Relaxed structures: Zr6AlO

In Zr6AlO, a fraction x of the Al atoms was replaced by Ga. Every composition used one cell of 16 atoms with 2 of these sites, and the atoms and the lattice relaxed.

Zr6AlO (R-3), relaxed in PBEsol (Quantum ESPRESSO):
{"group": "R-3", "cell": {"a": 8.356, "c": 7.598}, "sites": [["Al", "3a", 0, 0, 0], ["O", "3b", 0, 0, 0.5], ["Zr", "18f", 0.069, 0.2506, 0.6639]]}

Zr6AlO (R-3), relaxed in BEEF-vdW (VASP):
{"group": "R-3", "cell": {"a": 8.475, "c": 7.694}, "sites": [["Al", "3a", 0, 0, 0], ["O", "3b", 0, 0, 0.5], ["Zr", "18f", 0.0693, 0.2514, 0.6644]]}

Zr12AlGaO2 (R-3), relaxed in PBEsol (Quantum ESPRESSO):
{"group": "R-3", "cell": {"a": 8.354, "c": 15.143}, "sites": [["Al", "3b", 0, 0, 0.5], ["Ga", "3a", 0, 0, 0], ["O", "6c", 0, 0, 0.2503], ["Zr", "18f", 0.0711, 0.2523, 0.6686], ["Zr", "18f", 0.0716, 0.2512, 0.1684]]}

Zr12AlGaO2 (R-3), relaxed in BEEF-vdW (VASP):
{"group": "R-3", "cell": {"a": 8.478, "c": 15.344}, "sites": [["Al", "3b", 0, 0, 0.5], ["Ga", "3a", 0, 0, 0], ["O", "6c", 0, 0, 0.25], ["Zr", "18f", 0.0708, 0.2523, 0.6681], ["Zr", "18f", 0.0717, 0.2523, 0.1683]]}

Zr6GaO (R-3), relaxed in r2SCAN (VASP):
{"group": "R-3", "cell": {"a": 8.476, "c": 7.587}, "sites": [["Ga", "3a", 0, 0, 0], ["O", "3b", 0, 0, 0.5], ["Zr", "18f", 0.0786, 0.4906, 0.3272]]}

Zr6GaO (R-3), relaxed in PBEsol (Quantum ESPRESSO):
{"group": "R-3", "cell": {"a": 8.352, "c": 7.542}, "sites": [["Ga", "3a", 0, 0, 0], ["O", "3b", 0, 0, 0.5], ["Zr", "18f", 0.0739, 0.253, 0.6621]]}

Zr6GaO (R-3), relaxed in BEEF-vdW (VASP):
{"group": "R-3", "cell": {"a": 8.482, "c": 7.648}, "sites": [["Ga", "3a", 0, 0, 0], ["O", "3b", 0, 0, 0.5], ["Zr", "18f", 0.0734, 0.2534, 0.6626]]}
